Relaxed structures: Sn3GeSSe7

Sheets with different numbers of (100) layers were taken from layered Sn3GeSSe7, stacked as in the bulk. Indices refer to the conventional cell of the ordered crystal (Cm). Each sheet stands free in vacuum, and its atoms and in-plane lattice relaxed.

Sn3GeSSe7 (Cm), relaxed in rVV10 (our DFT code):
{"group": "Cm", "cell": {"a": 13.695, "b": 3.863, "c": 13.345, "beta": 118.96}, "sites": [["Ge", "2a", 0.4978, 0, 0.7517], ["S", "2a", 0.3832, 0, 0.8492], ["Se", "2a", 0.1285, 0.5, 0.6573], ["Se", "2a", 0.1304, 0, 0.8883], ["Se", "2a", 0.1329, 0, 0.4028], ["Se", "2a", 0.1358, 0.5, 0.1487], ["Se", "2a", 0.3623, 0, 0.3499], ["Se", "2a", 0.364, 0.5, 0.0921], ["Se", "2a", 0.3671, 0.5, 0.613], ["Sn", "2a", 0.0024, 0, 0.9943], ["Sn", "2a", 0.4965, 0.5, 0.5043], ["Sn", "2a", 0.499, 0, 0.2486]]}

A sheet of Sn3GeSSe7 (Cm), 1 layer, relaxed in HSE06+D3 (VASP):
12
Lattice="3.7382 0 0 0 12.908 0 0 0 16.2771" pbc="T T F"
Se 1.869 5.382 6.486
Se 0 2.046 6.567
Se 0 8.785 6.626
S 1.869 11.708 6.834
Sn 0 6.52 8.046
Sn 1.869 3.214 8.116
Ge 1.869 9.715 8.158
Sn 0 12.832 8.228
Se 1.869 7.633 9.613
Se 0 4.354 9.663
Se 0 10.632 9.697
Se 1.869 1.081 9.767

A sheet of Sn3GeSSe7 (Cm), 1 layer, relaxed in rVV10 (our DFT code):
12
Lattice="3.8293 0 0 0 13.2119 0 0 0 16.2771" pbc="T T F"
Se 1.915 5.511 6.44
Se 0 2.099 6.517
Se 0 8.988 6.568
S 1.915 11.99 6.784
Sn 1.915 3.289 8.119
Sn 0 6.674 8.05
Ge 1.915 9.947 8.153
Sn 0 13.135 8.223
Se 0 4.452 9.717
Se 1.915 7.804 9.669
Se 0 10.886 9.748
Se 1.915 1.102 9.815

A sheet of Sn3GeSSe7 (Cm), 1 layer, relaxed in r2SCAN+D3(BJ) (our DFT code):
12
Lattice="3.7494 0 0 0 12.9522 0 0 0 16.2771" pbc="T T F"
Se 1.875 5.405 6.481
Se 0 2.059 6.554
Se 0 8.812 6.616
S 1.875 11.753 6.816
Sn 1.875 3.225 8.116
Sn 0 6.541 8.055
Ge 1.875 9.748 8.158
Sn 0 12.878 8.219
Se 1.875 7.653 9.631
Se 0 4.363 9.677
Se 0 10.672 9.706
Se 1.875 1.08 9.773

A sheet of Sn3GeSSe7 (Cm), 2 layers, relaxed in HSE06+D3 (VASP):
24
Lattice="3.738 0 0 0 12.9142 0 0 0 22.2678" pbc="T T F"
Se 1.869 5.403 6.333
Se 0 2.063 6.388
Se 0 8.786 6.462
S 1.869 11.713 6.649
Sn 1.869 3.226 7.942
Sn 0 6.533 7.903
Ge 1.869 9.722 7.988
Sn 0 12.842 8.032
Se 0 4.356 9.5
Se 1.869 7.653 9.462
Se 0 10.646 9.517
Se 1.869 1.079 9.573
Se 0 2.173 12.675
Se 1.869 11.758 12.729
Se 1.869 5.564 12.789
S 0 8.493 12.972
Sn 1.869 3.305 14.231
Ge 0 6.505 14.311
Sn 0 12.912 14.292
Sn 1.869 9.622 14.36
Se 1.869 1.133 15.843
Se 0 4.43 15.786
Se 1.869 7.429 15.841
Se 0 10.763 15.915

A sheet of Sn3GeSSe7 (Cm), 2 layers, relaxed in rVV10 (our DFT code):
24
Lattice="3.8483 0 0 0 13.2826 0 0 0 22.2678" pbc="T T F"
Se 0 2.123 6.52
Se 1.924 5.554 6.472
Se 0 9.02 6.568
S 1.924 12.046 6.769
Sn 1.924 3.314 8.121
Sn 0 6.722 8.083
Ge 1.924 9.989 8.144
Sn 0 13.194 8.193
Se 0 4.481 9.732
Se 1.924 7.868 9.689
Se 0 10.936 9.734
Se 1.924 1.092 9.785
Se 0 2.246 12.477
Se 1.924 5.72 12.547
Se 1.924 12.101 12.51
S 0 8.755 12.741
Sn 0 0.001 14.137
Sn 1.924 3.407 14.084
Ge 0 6.707 14.111
Sn 1.924 9.901 14.181
Se 1.924 1.164 15.734
Se 0 4.567 15.668
Se 1.924 7.65 15.702
Se 0 11.065 15.787

A sheet of Sn3GeSSe7 (Cm), 2 layers, relaxed in r2SCAN+D3(BJ) (our DFT code):
24
Lattice="3.7518 0 0 0 12.9643 0 0 0 22.2678" pbc="T T F"
Se 1.876 5.433 6.409
Se 0 2.081 6.453
Se 0 8.818 6.529
S 1.876 11.764 6.706
Sn 1.876 3.242 8.018
Sn 0 6.562 7.992
Ge 1.876 9.761 8.064
Sn 0 12.895 8.098
Se 0 4.372 9.592
Se 1.876 7.684 9.559
Se 0 10.692 9.602
Se 1.876 1.081 9.651
Se 0 2.182 12.605
Se 1.876 11.81 12.642
Se 1.876 5.574 12.697
S 0 8.529 12.867
Sn 1.876 3.314 14.173
Ge 0 6.528 14.222
Sn 0 12.959 14.224
Sn 1.876 9.657 14.269
Se 0 4.446 15.728
Se 1.876 1.128 15.789
Se 1.876 7.458 15.763
Se 0 10.793 15.841
